Relaxed structures: AgBrCl

A uniaxial stress strained AgBrCl along [010]. Positive strain is tensile. Indices refer to the conventional cell of the ordered crystal (P21/m). The atoms and the rest of the lattice relaxed, so that the only stress is the imposed one.

AgBrCl (P21/m), relaxed in HSE06+D3(BJ) (our DFT code):
{"group": "P2_1/m", "cell": {"a": 6.584, "b": 3.608, "c": 6.902, "beta": 113.96}, "sites": [["Ag", "2e", 0.2415, 0.75, 0.2477], ["Br", "2e", 0.481, 0.75, 0.7529], ["Cl", "2e", 0.0143, 0.75, 0.7539]]}

AgBrCl (P21/m), relaxed in vdW-DF-C09 (SIESTA):
{"group": "P2_1/m", "cell": {"a": 6.662, "b": 3.688, "c": 6.741, "beta": 117.01}, "sites": [["Ag", "2e", 0.2466, 0.25, 0.2401], ["Br", "2e", 0.2421, 0.75, 0.5163], ["Cl", "2e", 0.2498, 0.75, 0.9881]]}

AgBrCl (P21/m), -1% uniaxial strain along [010], relaxed in r2SCAN+D3(BJ) (our DFT code):
{"group": "P2_1/m", "cell": {"a": 6.75, "b": 3.616, "c": 6.975, "beta": 115.56}, "sites": [["Ag", "2e", 0.2423, 0.75, 0.2457], ["Br", "2e", 0.4838, 0.75, 0.7525], ["Cl", "2e", 0.009, 0.75, 0.7559]]}

AgBrCl (P21/m), -1% uniaxial strain along [010], relaxed in rVV10 (our DFT code):
{"group": "P2_1/m", "cell": {"a": 6.739, "b": 3.695, "c": 6.946, "beta": 114.69}, "sites": [["Ag", "2e", 0.2419, 0.75, 0.2475], ["Br", "2e", 0.4796, 0.75, 0.7538], ["Cl", "2e", 0.0139, 0.75, 0.7539]]}

AgBrCl (P21/m), -1% uniaxial strain along [010], relaxed in HSE06+D3(BJ) (our DFT code):
{"group": "P2_1/m", "cell": {"a": 6.62, "b": 3.573, "c": 6.919, "beta": 113.99}, "sites": [["Ag", "2e", 0.2415, 0.75, 0.2475], ["Br", "2e", 0.4799, 0.75, 0.7522], ["Cl", "2e", 0.0152, 0.75, 0.7543]]}

AgBrCl (P21/m), -1% uniaxial strain along [010], relaxed in vdW-DF-C09 (SIESTA):
{"group": "P2_1/m", "cell": {"a": 6.691, "b": 3.651, "c": 6.77, "beta": 117.05}, "sites": [["Ag", "2e", 0.2467, 0.25, 0.2401], ["Br", "2e", 0.2433, 0.75, 0.5177], ["Cl", "2e", 0.2488, 0.75, 0.9866]]}

AgBrCl (P21/m), +1% uniaxial strain along [010], relaxed in r2SCAN+D3(BJ) (our DFT code):
{"group": "P2_1/m", "cell": {"a": 6.685, "b": 3.689, "c": 6.929, "beta": 115.43}, "sites": [["Ag", "2e", 0.2424, 0.75, 0.246], ["Br", "2e", 0.4859, 0.75, 0.7537], ["Cl", "2e", 0.0069, 0.75, 0.7548]]}

AgBrCl (P21/m), +1% uniaxial strain along [010], relaxed in rVV10 (our DFT code):
{"group": "P2_1/m", "cell": {"a": 6.675, "b": 3.77, "c": 6.9, "beta": 114.59}, "sites": [["Ag", "2e", 0.2419, 0.75, 0.2477], ["Br", "2e", 0.4819, 0.75, 0.7553], ["Cl", "2e", 0.0117, 0.75, 0.7528]]}

AgBrCl (P21/m), +1% uniaxial strain along [010], relaxed in HSE06+D3(BJ) (our DFT code):
{"group": "P2_1/m", "cell": {"a": 6.55, "b": 3.645, "c": 6.878, "beta": 113.88}, "sites": [["Ag", "2e", 0.2413, 0.75, 0.248], ["Br", "2e", 0.4822, 0.75, 0.7536], ["Cl", "2e", 0.0136, 0.75, 0.7532]]}

AgBrCl (P21/m), +1% uniaxial strain along [010], relaxed in vdW-DF-C09 (SIESTA):
{"group": "P2_1/m", "cell": {"a": 6.634, "b": 3.725, "c": 6.708, "beta": 117.01}, "sites": [["Ag", "2e", 0.2469, 0.25, 0.2399], ["Br", "2e", 0.2409, 0.75, 0.5149], ["Cl", "2e", 0.251, 0.75, 0.9893]]}

AgBrCl (P21/m), +2% uniaxial strain along [010], relaxed in r2SCAN+D3(BJ) (our DFT code):
{"group": "P2_1/m", "cell": {"a": 6.653, "b": 3.726, "c": 6.904, "beta": 115.37}, "sites": [["Ag", "2e", 0.2424, 0.75, 0.2461], ["Br", "2e", 0.4869, 0.75, 0.7543], ["Cl", "2e", 0.006, 0.75, 0.7542]]}

AgBrCl (P21/m), +2% uniaxial strain along [010], relaxed in rVV10 (our DFT code):
{"group": "P2_1/m", "cell": {"a": 6.644, "b": 3.807, "c": 6.875, "beta": 114.54}, "sites": [["Ag", "2e", 0.2419, 0.75, 0.2478], ["Br", "2e", 0.4828, 0.75, 0.7559], ["Cl", "2e", 0.0108, 0.75, 0.7523]]}

AgBrCl (P21/m), +2% uniaxial strain along [010], relaxed in HSE06+D3(BJ) (our DFT code):
{"group": "P2_1/m", "cell": {"a": 6.516, "b": 3.681, "c": 6.856, "beta": 113.83}, "sites": [["Ag", "2e", 0.2412, 0.75, 0.2482], ["Br", "2e", 0.4832, 0.75, 0.7543], ["Cl", "2e", 0.0129, 0.75, 0.7528]]}

AgBrCl (P21/m), +2% uniaxial strain along [010], relaxed in vdW-DF-C09 (SIESTA):
{"group": "P2_1/m", "cell": {"a": 6.602, "b": 3.762, "c": 6.68, "beta": 116.97}, "sites": [["Ag", "2e", 0.2472, 0.25, 0.24], ["Br", "2e", 0.2397, 0.75, 0.5135], ["Cl", "2e", 0.252, 0.75, 0.9905]]}

AgBrCl (P21/m), +2% uniaxial strain along [010], other dimensions held, relaxed in r2SCAN+D3(BJ) (our DFT code):
{"group": "P2_1/m", "cell": {"a": 6.716, "b": 3.726, "c": 6.954, "beta": 115.49}, "sites": [["Ag", "2e", 0.2428, 0.75, 0.2454], ["Br", "2e", 0.4879, 0.75, 0.7538], ["Cl", "2e", 0.0038, 0.75, 0.7553]]}

AgBrCl (P21/m), +2% uniaxial strain along [010], other dimensions held, relaxed in rVV10 (our DFT code):
{"group": "P2_1/m", "cell": {"a": 6.707, "b": 3.807, "c": 6.923, "beta": 114.63}, "sites": [["Ag", "2e", 0.2422, 0.75, 0.2472], ["Br", "2e", 0.4837, 0.75, 0.7552], ["Cl", "2e", 0.009, 0.75, 0.7534]]}

AgBrCl (P21/m), +2% uniaxial strain along [010], other dimensions held, relaxed in HSE06+D3(BJ) (our DFT code):
{"group": "P2_1/m", "cell": {"a": 6.586, "b": 3.681, "c": 6.895, "beta": 113.9}, "sites": [["Ag", "2e", 0.2414, 0.75, 0.2476], ["Br", "2e", 0.4848, 0.75, 0.7539], ["Cl", "2e", 0.0106, 0.75, 0.7533]]}

AgBrCl (P21/m), +2% uniaxial strain along [010], other dimensions held, relaxed in vdW-DF-C09 (SIESTA):
{"group": "P2_1/m", "cell": {"a": 6.665, "b": 3.762, "c": 6.74, "beta": 117.04}, "sites": [["Ag", "2e", 0.2465, 0.25, 0.2405], ["Br", "2e", 0.2411, 0.75, 0.5131], ["Cl", "2e", 0.2502, 0.75, 0.9923]]}
